Relaxed structures: HfCoNiSi2

One point defect at a time was put into HfCoNiSi2: Si-on-Co antisite; Ni vacancy. The perfect cell has 25 atoms. Its lattice was held, and the atoms relaxed.

A neutral Si-on-Co antisite in HfCoNiSi2 (I-4m2), 25-atom cell, spin-polarized, relaxed in PBEsol:
{"group": "I-4", "cell": {"a": 8.247, "c": 9.638}, "sites": [["Co", "8g", 0.1006, 0.1994, 0.2529], ["Hf", "2a", 0, 0, 0], ["Hf", "8g", 0.0974, 0.6976, 0.4974], ["Ni", "2c", 0, 0.5, 0.25], ["Ni", "8g", 0.0951, 0.2095, 0.747], ["Si", "2d", 0, 0.5, 0.75], ["Si", "4e", 0, 0, 0.3803], ["Si", "8g", 0.1005, 0.7039, 0.1255], ["Si", "8g", 0.1055, 0.7124, 0.8897]]}

A neutral Ni vacancy in HfCoNiSi2 (I-4m2), 25-atom cell, spin-polarized, relaxed in PBEsol:
{"group": "I-4", "cell": {"a": 8.247, "c": 9.638}, "sites": [["Co", "2c", 0, 0.5, 0.25], ["Co", "8g", 0.1026, 0.19, 0.7455], ["Hf", "2b", 0, 0, 0.5], ["Hf", "8g", 0.1038, 0.704, 0.0028], ["Ni", "8g", 0.107, 0.2017, 0.2539], ["Si", "4e", 0, 0, 0.12], ["Si", "8g", 0.0889, 0.6718, 0.6382], ["Si", "8g", 0.0975, 0.6972, 0.3886]]}
